K2AcLaO4 (P2/m)

This crystal was derived from K2AcLaS4 (P2/m) by replacing S by O.

Method
We optimised the atoms and lattice with plane-wave r2SCAN in our DFT code, keeping the symmetry. We then ran the hybrid HSE06 (VASP) on the result. For comparison we relaxed it with PBEsol (our DFT code) and the machine-learned potential MACE-MPA-0.

Computing times, on virtual CPUs of a shared AMD EPYC server
Method | k-points | One run
r2SCAN (our DFT code) | 4×7×4 | 66 s on 1 CPU
PBEsol (our DFT code) | 4×7×4 | 54 s on 1 CPU
DD-r2SCANH (our DFT code) | 2×4×2 | 73 s on 1 CPU
HSE06 (VASP) | 3×4×3 | not given
MACE-MPA-0 | n/a | under 1 s on 1 CPU
One run is the wall time to compute the 8-atom cell from scratch, at fixed geometry with those k-points, plus any analysis of its bands, orbitals and charges, which differs between methods. One run of DD-r2SCANH (our DFT code) leaves out the run for its permittivity. Semilocal runs correct the energies, forces and stresses of HSE06 (VASP) for a coarse k-mesh, and a single run's time leaves them out.

Spin-orbit coupling is left out of the properties listed below, though the crystal holds Ac. The HSE06 k-mesh is coarse, which can put its gap about 0.05 eV off.

Structure
Monoclinic, P2/m (No. 10), with a = 6.560 Å, b = 3.785 Å, c = 6.614 Å, β = 109.3°
O 2m (0.225, 0, 0.694), 2n (0.261, 1/2, 0.304)
K 1a (0, 0, 0), 1e (1/2, 1/2, 0)
La 1f (0, 1/2, 1/2)
Ac 1g (1/2, 0, 1/2)

K has 6 O at 2.87 to 2.93 Å; La has 6 O at 2.47 to 2.48 Å; Ac has 6 O at 2.53 to 2.54 Å.

Stability
At 0 K, r2SCAN finds no imaginary vibration at the zone centre.

Properties
Property | r2SCAN | HSE06 | PBEsol | MACE-MPA-0
Band gap (eV) | 3.93 | 4.84 | 3.34 | n/a
Formation energy (eV/atom) | −2.815 | n/a | −2.631 | −2.745
Volume per atom (Å³) | 19.37 | n/a | 18.97 | 19.97
Mean static permittivity | 18.0 | n/a | 18.8 | n/a
Bulk modulus (GPa) | n/a | n/a | 66 | 58
Harmonic-mean electron mass (m_e) | 0.557 | 0.446 | 0.467 | n/a
Harmonic-mean hole mass (m_e) | 1.32 | 1.24 | 1.25 | n/a
Mean electronic permittivity | 3.42 | n/a | 3.71 | n/a
Shear modulus (GPa) | n/a | n/a | 35 | 33

In r2SCAN the gap is indirect; the valence edge is mainly O p. The hybrid DD-r2SCANH in our DFT code disagrees on the band gap, giving 6.17 eV.